Relaxed structures: CdHg3Se4

In CdHg3Se4, one Se atom in 16 (site 1 of 3) was replaced by P, Te or I. All runs used one cell of 32 atoms, in which the atoms and the lattice relaxed.

P substituting for Se (site 1 of 3) in CdHg3Se4 (Pmn21), 1 in 16, spin-polarized, relaxed in r2SCAN:
32
Lattice="0 7.5036 7.1122 0 -7.5296 7.1397 8.6808 -0.013 7.1259" pbc="T T T"
Se 0 -1.24 2.654
Cd 0 1.274 3.509
Se 0 1.16 6.175
Se 4.333 1.219 6.24
Se 0 -6.27 6.264
Se 2.142 -2.5 6.251
Cd 4.335 -1.283 7.138
Hg 2.11 2.47 7.108
Hg 0 6.207 7.08
Hg 2.191 -5.01 7.164
Hg 0 -1.295 7.422
Se 2.189 -5.001 9.838
Se 4.32 -1.318 9.799
Se 2.16 2.487 9.795
Se 6.492 2.516 9.824
Se 4.361 6.198 9.785
P 0 -1.16 9.858
Hg 1.952 -2.416 10.63
Hg 6.728 5.1 10.617
Hg 4.351 -6.329 10.692
Hg 6.521 -2.515 10.716
Cd 0 1.225 10.711
Hg 4.329 1.188 10.678
Hg 2.16 5.002 10.703
Se 2.198 -2.552 13.347
Se 6.482 4.965 13.334
Se 6.539 -2.513 13.377
Se 4.347 1.206 13.366
Hg 6.571 2.457 14.234
Hg 6.489 -5.023 14.29
Cd 4.345 -1.296 14.264
Se 6.521 2.474 16.921

P substituting for Se (site 1 of 3) in CdHg3Se4 (Pmn21), 1 in 16, spin-polarized, relaxed in PBEsol:
32
Lattice="0 7.4377 7.0654 0 -7.4652 7.0946 8.6075 -0.0137 7.08" pbc="T T T"
Se 0 -1.231 2.641
Cd 0 1.263 3.492
Se 0 1.158 6.139
Se 0 -6.217 6.214
Se 2.121 -2.479 6.211
Se 4.297 1.208 6.198
Hg 0 6.167 7.047
Hg 2.17 -4.969 7.114
Cd 4.298 -1.274 7.094
Hg 2.103 2.453 7.067
Hg 0 -1.261 7.349
Se 4.285 -1.304 9.737
Se 2.137 2.458 9.732
Se 4.323 6.147 9.722
Se 2.168 -4.957 9.768
P 0 -1.18 9.783
Se 6.44 2.494 9.754
Hg 4.313 -6.263 10.629
Hg 1.964 -2.402 10.574
Cd 0 1.186 10.635
Hg 4.295 1.188 10.614
Hg 2.142 4.952 10.636
Hg 6.643 5.05 10.559
Hg 6.465 -2.5 10.65
Se 6.433 4.924 13.245
Se 2.174 -2.528 13.26
Se 6.487 -2.493 13.291
Se 4.311 1.194 13.278
Hg 6.505 2.439 14.147
Hg 6.438 -4.983 14.194
Cd 4.309 -1.288 14.174
Se 6.471 2.444 16.812

Te substituting for Se (site 1 of 3) in CdHg3Se4 (Pmn21), 1 in 16, relaxed in r2SCAN:
32
Lattice="0 7.5952 7.1785 0 -7.5936 7.1768 8.7394 0.0008 7.1776" pbc="T T T"
Se 0 -1.225 2.66
Cd 0 1.288 3.548
Se 2.211 -2.532 6.235
Se 0 1.269 6.218
Se 0 -6.292 6.325
Se 4.374 1.246 6.305
Hg 0 -1.283 7.081
Hg 0 6.334 7.127
Hg 2.203 -5.024 7.206
Cd 4.349 -1.264 7.186
Hg 2.167 2.488 7.199
Se 2.217 -5.099 9.887
Se 4.357 -1.268 9.853
Te 0 -1.231 9.888
Se 6.522 2.495 9.888
Se 2.191 2.559 9.883
Se 4.382 6.326 9.854
Hg 6.561 -2.492 10.717
Hg 2.178 5.102 10.718
Hg 4.406 -6.364 10.805
Hg 2.25 -2.609 10.849
Hg 4.334 1.23 10.805
Hg 6.489 4.986 10.85
Cd 0 1.425 10.852
Se 6.528 -2.531 13.412
Se 2.215 -2.551 13.52
Se 4.365 1.247 13.483
Se 6.524 5.043 13.521
Hg 6.536 -5.023 14.384
Cd 4.39 -1.263 14.364
Hg 6.572 2.489 14.376
Se 6.548 2.56 17.061

Te substituting for Se (site 1 of 3) in CdHg3Se4 (Pmn21), 1 in 16, relaxed in PBEsol:
32
Lattice="0 7.5273 7.1143 0 -7.527 7.114 8.672 0.0002 7.1142" pbc="T T T"
Se 0 -1.219 2.64
Cd 0 1.275 3.519
Se 2.191 -2.51 6.184
Se 4.341 1.237 6.249
Se 0 1.263 6.167
Se 0 -6.238 6.271
Hg 0 -1.263 7.015
Hg 2.185 -4.986 7.141
Cd 4.315 -1.254 7.123
Hg 2.155 2.471 7.131
Hg 0 6.277 7.07
Se 2.199 -5.054 9.8
Se 4.327 -1.259 9.769
Te 0 -1.223 9.8
Se 2.174 2.531 9.795
Se 6.473 2.473 9.8
Se 4.345 6.268 9.769
Hg 6.511 -2.477 10.629
Hg 2.161 5.05 10.629
Hg 4.369 -6.306 10.705
Hg 2.236 -2.582 10.748
Hg 4.303 1.221 10.706
Hg 6.436 4.945 10.748
Cd 0 1.405 10.753
Se 6.481 -2.51 13.298
Se 2.196 -2.527 13.399
Se 4.331 1.237 13.363
Se 6.476 5 13.399
Cd 4.357 -1.254 14.237
Hg 6.517 2.471 14.245
Hg 6.487 -4.986 14.255
Se 6.498 2.532 16.909

I substituting for Se (site 1 of 3) in CdHg3Se4 (Pmn21), 1 in 16, relaxed in r2SCAN:
32
Lattice="0 7.6769 7.1472 0 -7.6712 7.1412 8.8189 0.0028 7.1442" pbc="T T T"
Se 0 -1.195 2.66
Cd 0 1.331 3.571
Se 2.263 -2.552 6.206
Se 0 -6.357 6.295
Se 0 1.34 6.252
Se 4.423 1.254 6.324
Hg 0 -1.276 6.595
Hg 0 6.429 7.05
Hg 2.21 -5.065 7.097
Cd 4.38 -1.263 7.163
Hg 2.233 2.512 7.175
Se 2.221 -5.161 9.825
I 0 -1.255 9.844
Se 4.394 -1.252 9.837
Se 6.598 2.513 9.828
Se 4.425 6.422 9.84
Se 2.224 2.581 9.876
Hg 6.633 -2.514 10.587
Hg 2.185 5.16 10.59
Hg 4.418 -6.406 10.78
Hg 4.401 1.268 10.783
Cd 0 1.501 10.794
Hg 2.543 -2.796 10.92
Hg 6.275 4.878 10.923
Se 6.556 -2.549 13.35
Se 2.242 -2.567 13.531
Se 4.396 1.257 13.468
Se 6.577 5.107 13.534
Hg 6.609 -5.062 14.242
Cd 4.439 -1.26 14.308
Hg 6.586 2.514 14.319
Se 6.595 2.584 17.02

I substituting for Se (site 1 of 3) in CdHg3Se4 (Pmn21), 1 in 16, relaxed in PBEsol:
32
Lattice="0 7.6069 7.0545 0 -7.6047 7.0522 8.7654 0.0011 7.0534" pbc="T T T"
Se 0 -1.205 2.657
Cd 0 1.297 3.54
Se 2.244 -2.538 6.145
Se 0 -6.308 6.237
Se 4.395 1.245 6.228
Se 0 1.324 6.197
Hg 0 -1.27 6.565
Hg 2.202 -5.037 7.018
Hg 0 6.361 6.999
Cd 4.359 -1.255 7.064
Hg 2.226 2.505 7.058
Se 2.193 -5.12 9.718
I 0 -1.261 9.733
Se 4.382 -1.237 9.72
Se 2.2 2.544 9.744
Se 6.573 2.486 9.719
Se 4.384 6.369 9.721
Hg 6.588 -2.51 10.465
Hg 2.178 5.095 10.466
Hg 4.395 -6.332 10.605
Hg 4.371 1.274 10.606
Hg 2.485 -2.732 10.728
Cd 0 1.478 10.668
Hg 6.28 4.874 10.73
Se 6.522 -2.537 13.198
Se 2.218 -2.538 13.341
Se 4.37 1.246 13.281
Se 6.547 5.068 13.342
Hg 6.563 -5.036 14.072
Cd 4.407 -1.254 14.117
Hg 6.54 2.506 14.111
Se 6.566 2.545 16.797
